Relaxed structures: SiSn

The amount of Ga in SiSn was varied, by putting it in place of one Si atom (site 5 of 5) in cells of 30 and 10 atoms. In each cell the atoms and the lattice relaxed.

SiSn (R3m), relaxed in PBE (VASP):
{"group": "R3m", "cell": {"a": 4.249, "c": 53.25}, "sites": [["Si", "3a", 0, 0, 0.2927], ["Si", "3a", 0, 0, 0.5583], ["Si", "3a", 0, 0, 0.748], ["Si", "3a", 0, 0, 0.9032], ["Si", "3a", 0, 0, 0.9478], ["Sn", "3a", 0, 0, 0.0982], ["Sn", "3a", 0, 0, 0.1518], ["Sn", "3a", 0, 0, 0.342], ["Sn", "3a", 0, 0, 0.509], ["Sn", "3a", 0, 0, 0.6991]]}

SiSn (R3m), relaxed in revTPSS (VASP):
{"group": "R3m", "cell": {"a": 4.187, "c": 52.788}, "sites": [["Si", "3a", 0, 0, 0.0522], ["Si", "3a", 0, 0, 0.0968], ["Si", "3a", 0, 0, 0.2521], ["Si", "3a", 0, 0, 0.4413], ["Si", "3a", 0, 0, 0.7078], ["Sn", "3a", 0, 0, 0.3009], ["Sn", "3a", 0, 0, 0.4906], ["Sn", "3a", 0, 0, 0.6585], ["Sn", "3a", 0, 0, 0.8483], ["Sn", "3a", 0, 0, 0.9016]]}

Ga substituting for Si (site 5 of 5) in SiSn (R3m), 6.67% Ga, relaxed in PBE (VASP):
30
Lattice="-6.3656 -3.6752 0 6.3662 -3.6761 0 2.1219 1.2251 17.8651" pbc="T T T"
Sn 0.003 -4.886 0.469
Sn -2.108 -1.23 0.469
Sn 2.108 -1.234 0.469
Sn -4.242 -2.45 1.771
Sn -0.001 -2.451 1.782
Sn 4.245 -2.449 1.771
Si -4.242 -2.45 4.386
Ga 0.001 -2.45 4.416
Si 4.245 -2.449 4.386
Sn -2.139 -3.686 5.247
Sn 2.143 -3.687 5.245
Sn 6.367 -3.653 5.245
Sn -2.154 -3.694 8.102
Sn 2.156 -3.696 8.101
Sn 6.365 -3.637 8.101
Sn 0 -4.87 9.403
Sn -2.095 -1.24 9.403
Sn 2.094 -1.242 9.398
Si 0 -4.895 12.025
Si -2.117 -1.229 12.025
Si 2.115 -1.229 12.019
Si -4.245 -2.453 12.676
Si 0.001 -2.45 12.691
Si 4.241 -2.45 12.676
Si -4.244 -2.453 15.051
Si 0.002 -2.45 15.061
Si 4.241 -2.45 15.051
Si -2.116 -3.672 15.713
Si 2.122 -3.685 15.713
Si 6.358 -3.671 15.713

Ga substituting for Si (site 5 of 5) in SiSn (R3m), 20% Ga, relaxed in PBE (VASP):
10
Lattice="2.1069 3.6493 0 -2.1069 3.6493 0 0 -2.4329 18.1956" pbc="T T T"
Sn 0 2.433 0.403
Sn 0 4.866 1.773
Ga 0 4.866 4.436
Sn 0 0 5.435
Sn 0 0 8.282
Sn 0 2.433 9.634
Si 0 2.433 12.257
Si 0 4.866 12.928
Si 0 4.866 15.304
Si 0 0 15.976

Ga substituting for Si (site 5 of 5) in SiSn (R3m), 20% Ga, relaxed in revTPSS (VASP):
10
Lattice="2.0712 3.5874 0 -2.0712 3.5874 0 0 -2.3916 18.0336" pbc="T T T"
Sn 0 2.392 0.38
Sn 0 4.783 1.771
Ga 0 4.783 4.387
Sn 0 0 5.388
Sn 0 0 8.195
Sn 0 2.392 9.571
Si 0 2.392 12.171
Si 0 4.783 12.813
Si 0 4.783 15.17
Si 0 0 15.815
